Crystal record: BaFeSnTe4 (I-4)

BaFeSnTe4 was built from BaCoSnSe4 (I-4; itself made from BaFe2S4 by substitution) by replacing Se by Te, then replacing Co by Fe.

We optimised the atoms and lattice with plane-wave PBE in GPAW, keeping the symmetry. For comparison we relaxed it with the machine-learned potential PET-OMat-S.

Computing times, on virtual CPUs of a shared server
Method | k-points | One run
PBE (GPAW) | 7×7×7 | 4.5 min on 8 CPUs
PET-OMat-S | n/a | under 1 s on 1 CPU
One run is the wall time to compute the 7-atom cell from scratch, at fixed geometry with those k-points, plus any analysis of its bands, orbitals and charges, which differs between methods.

A machine-learned potential finds that this structure, once disturbed, distorts and gains at least 58 meV per atom. The density of states is a broadened average over interpolated bands, and can be 20% or more from the value at the Fermi level itself. The orbitals' densities at the program's own Fermi level add up to more than the PBE density of states. Two such values in three are over 10% too low, and some by half. The spins were started parallel, and another order may lie lower.

The crystal is tetragonal (I-4). Its primitive cell in JSON:
{"lattice_angstrom": [[-4.384, 4.384, 3.4876], [4.384, -4.384, 3.4876], [4.384, 4.384, -3.4876]], "species": ["Fe", "Te", "Te", "Te", "Te", "Sn", "Ba"], "fractional": [[0.25, 0.75, 0.5], [0.6208, 0.7858, 0.4558], [0.835, 0.3792, 0.165], [0.2142, 0.67, 0.835], [0.33, 0.165, 0.5442], [0.75, 0.25, 0.5], [0.0, 0.0, 0.0]]}

At 0 K, PET-OMat-S finds it unstable, with imaginary vibration at the zone centre (down to 53i cm⁻¹).

Property | Method and value
Formation energy (eV/atom) | PBE gives −0.456, PET-OMat-S gives −0.448
Spin moment per atom (μB) | PBE gives 0.57
Volume per atom (Å³) | PBE gives 38.30, PET-OMat-S gives 37.50
Density of states at E_F (states/eV per atom) | PBE gives 0.19

It has no band gap in PBE, and the states at the Fermi level are mainly Fe d.